Relaxed structures: V2O5

One point defect at a time was put into V2O5: O vacancy (site 2 of 3); H interstitial. The perfect cell has 28 atoms. Its lattice was held, and the atoms relaxed.

V2O5 (Fdd2), relaxed in r2SCAN:
{"group": "Fdd2", "cell": {"a": 10.148, "b": 19.979, "c": 5.524}, "sites": [["O", "8a", 0, 0, 0.1134], ["O", "16b", 0.1017, 0.372, 0.455], ["O", "16b", 0.1155, 0.0714, 0.7514], ["V", "16b", 0.0424, 0.0802, 0.0009]]}

V2O5 (Fdd2), relaxed in PBEsol:
{"group": "Fdd2", "cell": {"a": 10.027, "b": 20.047, "c": 5.834}, "sites": [["O", "8a", 0, 0, 0.0947], ["O", "16b", 0.1059, 0.372, 0.4514], ["O", "16b", 0.1188, 0.0754, 0.7657], ["V", "16b", 0.0405, 0.0813, 0.9995]]}

V2O5 (Fdd2), relaxed in HSE06 (doubtful: it relaxed to a cell whose proportions differ from the given one's by over 8%):
{"group": "Fdd2", "cell": {"a": 9.814, "b": 19.918, "c": 6.077}, "sites": [["O", "8a", 0, 0, 0.0901], ["O", "16b", 0.0985, 0.3711, 0.4428], ["O", "16b", 0.1211, 0.3224, 0.029], ["V", "16b", 0.0475, 0.0805, 0.9971]]}

A neutral O vacancy (site 2 of 3) in V2O5 (Fdd2), 28-atom cell, relaxed in r2SCAN:
27
Lattice="0 0 -5.5237 -10.1477 0 0 5.0739 9.9893 0" pbc="T T T"
O -3.694 3.527 -5.514
V -0.379 1.607 -5.375
V -4.894 8.202 -5.364
O 1.185 2.444 -5.339
O -7.447 5.037 -5.01
V -7.861 3.431 -4.341
V 2.956 6.65 -4.299
O -6.39 2.506 -4.016
O 1.453 7.553 -4.022
O -4.209 8.207 -3.952
O -1.032 1.738 -3.95
O -5.037 0.002 -3.376
O 1.566 3.68 -2.966
O -6.443 6.489 -2.928
V -5.405 1.647 -2.822
V 0.371 8.335 -2.84
O -3.908 2.529 -2.506
O -1.178 7.518 -2.523
O -2.487 5.004 -1.917
O -6.222 1.549 -1.479
O 1.159 8.41 -1.478
V -2.227 6.667 -1.356
V -2.888 3.38 -1.334
O -1.426 2.439 -1.006
O -3.806 7.415 -1.007
O 4.791 9.859 -0.261
O -1.433 6.594 -0.001

A neutral O vacancy (site 2 of 3) in V2O5 (Fdd2), 28-atom cell, relaxed in PBEsol:
27
Lattice="0 0 -5.8344 -10.0273 0 0 5.0136 10.0236 0" pbc="T T T"
V -0.371 1.628 -5.682
V -4.833 8.223 -5.674
O 1.19 2.461 -5.587
O -7.362 5.059 -5.186
V -7.755 3.434 -4.552
V 2.9 6.694 -4.53
O -1.092 1.814 -4.293
O -4.102 8.164 -4.285
O -6.291 2.509 -4.199
O 1.401 7.589 -4.215
O 0.027 10.023 -3.44
O 1.518 3.653 -3.188
O -6.341 6.572 -3.174
V -5.333 1.672 -2.962
V 0.353 8.343 -2.981
O -3.836 2.545 -2.626
O -1.187 7.522 -2.64
O -2.462 5.017 -1.911
O -6.18 1.635 -1.633
O 1.179 8.36 -1.635
V -2.834 3.36 -1.411
V -2.216 6.705 -1.428
O -1.369 2.423 -1.075
O -3.788 7.463 -1.063
O 4.748 9.899 -0.179
O -3.666 3.438 -0.074
O -1.397 6.691 -0.082

A neutral H interstitial in V2O5 (Fdd2), 28-atom cell, spin-polarized, relaxed in r2SCAN:
29
Lattice="0 0 -5.5237 -10.1477 0 0 5.0739 9.9893 0" pbc="T T T"
V -0.452 1.537 -5.472
O -3.76 3.452 -5.498
O -1.356 6.266 -5.47
V -4.648 8.336 -5.443
O -6.128 7.375 -5.289
O 1.015 2.478 -5.204
O -7.54 4.868 -4.789
V 2.932 6.489 -4.197
O -1.205 1.349 -4.101
V -8.017 3.292 -4.103
O 1.406 7.356 -4.038
O -3.995 8.5 -4.018
O -6.594 2.284 -3.833
O 0.052 9.849 -3.387
V 0.453 8.212 -2.817
V -5.484 1.441 -2.74
O 1.402 3.545 -2.729
O -6.448 6.381 -2.626
O -4.044 2.434 -2.48
O -1.025 7.326 -2.438
O -2.603 4.921 -1.952
H 3.486 6.988 -1.899
O 1.361 8.332 -1.526
O -6.202 1.222 -1.355
V -3 3.3 -1.347
V -2.11 6.497 -1.31
O -1.517 2.381 -1.08
O -3.537 7.489 -1.01
O -5.081 9.927 -0.573

A neutral H interstitial in V2O5 (Fdd2), 28-atom cell, spin-polarized, relaxed in PBEsol:
29
Lattice="0 0 -5.8344 -10.0273 0 0 5.0136 10.0236 0" pbc="T T T"
V -0.39 1.541 -5.761
V -4.581 8.327 -5.74
O 1.092 2.458 -5.464
O -6.074 7.394 -5.46
O -7.4 4.884 -4.931
O -1.182 1.408 -4.402
V 2.846 6.534 -4.418
O -3.824 8.463 -4.361
V -7.877 3.27 -4.307
O 1.319 7.378 -4.315
O -6.447 2.291 -3.985
O 0.099 9.876 -3.467
O 1.355 3.473 -2.958
V 0.434 8.205 -3.008
V -5.368 1.456 -2.854
O -6.59 6.588 -2.783
O -3.926 2.433 -2.561
O -1.047 7.378 -2.564
H 2.93 7.206 -2.183
O -2.52 4.925 -1.966
O 1.46 8.204 -1.779
O -6.123 1.264 -1.481
V -2.903 3.287 -1.395
V -2.089 6.537 -1.387
O -1.419 2.38 -1.1
O -3.551 7.467 -1.07
O -5.01 9.936 -0.505
O -3.694 3.409 -0.034
O -1.297 6.384 -0.029

A neutral H interstitial in V2O5 (Fdd2), 28-atom cell, spin-polarized, relaxed in HSE06 (doubtful: it relaxed to a cell whose proportions differ from the given one's by over 8%):
29
Lattice="0 0 -6.0766 -9.8145 0 0 4.9072 9.959 0" pbc="T T T"
V -0.472 1.508 -6
V -4.371 8.3 -5.986
O -5.806 7.346 -5.675
O 0.936 2.489 -5.63
O -7.325 4.843 -5.045
O -1.288 1.298 -4.692
O -3.588 8.477 -4.651
V 2.885 6.5 -4.592
V -7.839 3.272 -4.44
O 1.362 7.422 -4.393
O -6.436 2.27 -4.092
O 0.013 9.828 -3.535
O 1.169 3.481 -3.125
V 0.48 8.181 -3.096
O -6.207 6.484 -2.993
V -5.384 1.45 -2.937
O -0.942 7.237 -2.671
O -3.964 2.439 -2.611
H 3.218 7.085 -2.339
O -2.496 4.872 -2.013
O 1.441 8.241 -1.857
O -6.161 1.251 -1.603
V -1.962 6.46 -1.46
V -2.941 3.265 -1.438
O -1.498 2.313 -1.112
O -3.349 7.474 -1.091
O -4.856 9.887 -0.508
O -1.135 6.264 -0.157
O -3.734 3.425 -0.108
